Crystal record: PdPtNi6 (P-6m2)

This crystal was built from PtNi3 (P63/mmc) by making a 1 + 1 superlattice of Pt and Pd (0001) planes.

VASP relaxed the cell in r2SCAN, with PBE PAW potentials (Ni, Pd, Pt), a 450 eV cutoff, Gaussian smearing of 0.1 eV. That geometry also served for TASK (VASP). A copy was also relaxed with PBEsol (VASP) and the machine-learned potential PET-OMat-S.

Computing times, on virtual CPUs of a shared Intel Xeon server
Method | k-points | One run
r2SCAN (VASP) | 9×9×9 | not given
r2SCAN (GPAW) | 9×9×9 | 15 min on 8 CPUs
PBEsol (VASP) | 9×9×9 | not given
TASK (VASP) | 9×9×9 | not given
PET-OMat-S | n/a | under 1 s on 1 CPU
PBEsol+DMFT (w2dynamics) | 8×8×8 | not given
One run is the wall time to compute the 8-atom cell from scratch, at fixed geometry with those k-points, plus any analysis of its bands, orbitals and charges, which differs between methods. DMFT's k-points and times are for primitive cells, which can have fewer atoms, and one run covers its bands and all the iterations of its loop.

r2SCAN tends to overstate a metal's moments. TASK is a meta-GGA for band gaps, whose exchange depends strongly on the kinetic energy density, with LDA correlation. The density of states is a broadened average over interpolated bands, and can be 20% or more from the value at the Fermi level itself. Bulk PdPtNi6 (1 + 1 superlattice) was computed with parallel spins. At its relaxed geometry under PBEsol, one antiparallel start ends about 45 meV per magnetic atom higher, and no other order was tried.

data_PdPtNi6
_symmetry_space_group_name_H-M 'P-6m2'
_symmetry_Int_Tables_number 187
_cell_length_a 5.142
_cell_length_b 5.142
_cell_length_c 4.162
_cell_angle_alpha 90
_cell_angle_beta 90
_cell_angle_gamma 120
loop_
_atom_site_label
_atom_site_fract_x
_atom_site_fract_y
_atom_site_fract_z
Ni1 0.1629 0.3258 0.5
Ni2 0.3256 0.1628 0
Pd1 0.6667 0.3333 0.5
Pt1 0.3333 0.6667 0

At 0 K, PET-OMat-S finds no imaginary vibration in a supercell of 64 atoms.

Property | r2SCAN | PBEsol | PET-OMat-S | TASK
Formation energy (eV/atom) | −0.005 | 0.001 | −0.006 | n/a
Spin moment per atom (μB) | 0.69 | 0.58 | n/a | 0.70
Volume per atom (Å³) | 11.91 | 11.59 | 12.07 | n/a
Bulk modulus (GPa) | n/a | n/a | 198 | n/a
Density of states within 0.4 eV of E_F (states/eV per atom) | 1.17 | 1.63 | n/a | 1.45

It has no band gap in r2SCAN, and the states at the Fermi level are mainly Ni d. Dynamical mean-field theory (PBEsol+DMFT in w2dynamics; U = 8.5 eV and J = 0.93 eV on Ni d; U = 5.1 eV and J = 0.7 eV on Pd d) describes the paramagnet at 600 K. Such results depend on U and J. The paramagnet is a Fermi liquid. It has a mass enhancement of 2.4 and no large unscreened d moment.